Relaxed structures: Ga3B3N5P

In Ga3B3N5P, every P atom was replaced by As or Sb. Each began in the structure of Ga3B3N5P, and the atoms and the lattice relaxed within its symmetry.

Ga3B3N5As (P3m1), unstable to distortion according to a learned potential, relaxed in r2SCAN+rVV10 (VASP):
{"group": "P3m1", "cell": {"a": 2.805, "c": 17.749}, "sites": [["As", "1a", 0, 0, 0.2675], ["B", "1a", 0, 0, 0.9291], ["B", "1c", "2/3", "1/3", 0.5397], ["B", "1c", "2/3", "1/3", 0.8114], ["Ga", "1a", 0, 0, 0.4052], ["Ga", "1a", 0, 0, 0.6778], ["Ga", "1c", "2/3", "1/3", 0.0693], ["N", "1a", 0, 0, 0.5693], ["N", "1a", 0, 0, 0.8417], ["N", "1c", "2/3", "1/3", 0.4548], ["N", "1c", "2/3", "1/3", 0.7264], ["N", "1c", "2/3", "1/3", 0.9577]]}

Ga3B3N5As (P3m1), unstable to distortion according to a learned potential, relaxed in rev-vdW-DF2 (VASP):
{"group": "P3m1", "cell": {"a": 2.815, "c": 17.74}, "sites": [["As", "1a", 0, 0, 0.2646], ["B", "1a", 0, 0, 0.9305], ["B", "1c", "2/3", "1/3", 0.5389], ["B", "1c", "2/3", "1/3", 0.8124], ["Ga", "1a", 0, 0, 0.4034], ["Ga", "1a", 0, 0, 0.6777], ["Ga", "1c", "2/3", "1/3", 0.0718], ["N", "1a", 0, 0, 0.5685], ["N", "1a", 0, 0, 0.8425], ["N", "1c", "2/3", "1/3", 0.4539], ["N", "1c", "2/3", "1/3", 0.727], ["N", "1c", "2/3", "1/3", 0.9588]]}

Ga3B3N5Sb (P3m1), unstable to distortion according to a learned potential, relaxed in r2SCAN+rVV10 (VASP):
{"group": "P3m1", "cell": {"a": 2.864, "c": 17.907}, "sites": [["B", "1a", 0, 0, 0.9265], ["B", "1c", "2/3", "1/3", 0.5428], ["B", "1c", "2/3", "1/3", 0.8101], ["Ga", "1a", 0, 0, 0.4112], ["Ga", "1a", 0, 0, 0.6799], ["Ga", "1c", "2/3", "1/3", 0.0653], ["N", "1a", 0, 0, 0.5719], ["N", "1a", 0, 0, 0.8401], ["N", "1c", "2/3", "1/3", 0.4584], ["N", "1c", "2/3", "1/3", 0.7259], ["N", "1c", "2/3", "1/3", 0.9549], ["Sb", "1a", 0, 0, 0.2631]]}

Ga3B3N5Sb (P3m1), unstable to distortion according to a learned potential, relaxed in rev-vdW-DF2 (VASP):
{"group": "P3m1", "cell": {"a": 2.875, "c": 17.896}, "sites": [["B", "1a", 0, 0, 0.9276], ["B", "1c", "2/3", "1/3", 0.5421], ["B", "1c", "2/3", "1/3", 0.8109], ["Ga", "1a", 0, 0, 0.4097], ["Ga", "1a", 0, 0, 0.6798], ["Ga", "1c", "2/3", "1/3", 0.0675], ["N", "1a", 0, 0, 0.5712], ["N", "1a", 0, 0, 0.8409], ["N", "1c", "2/3", "1/3", 0.4575], ["N", "1c", "2/3", "1/3", 0.7264], ["N", "1c", "2/3", "1/3", 0.9558], ["Sb", "1a", 0, 0, 0.2606]]}
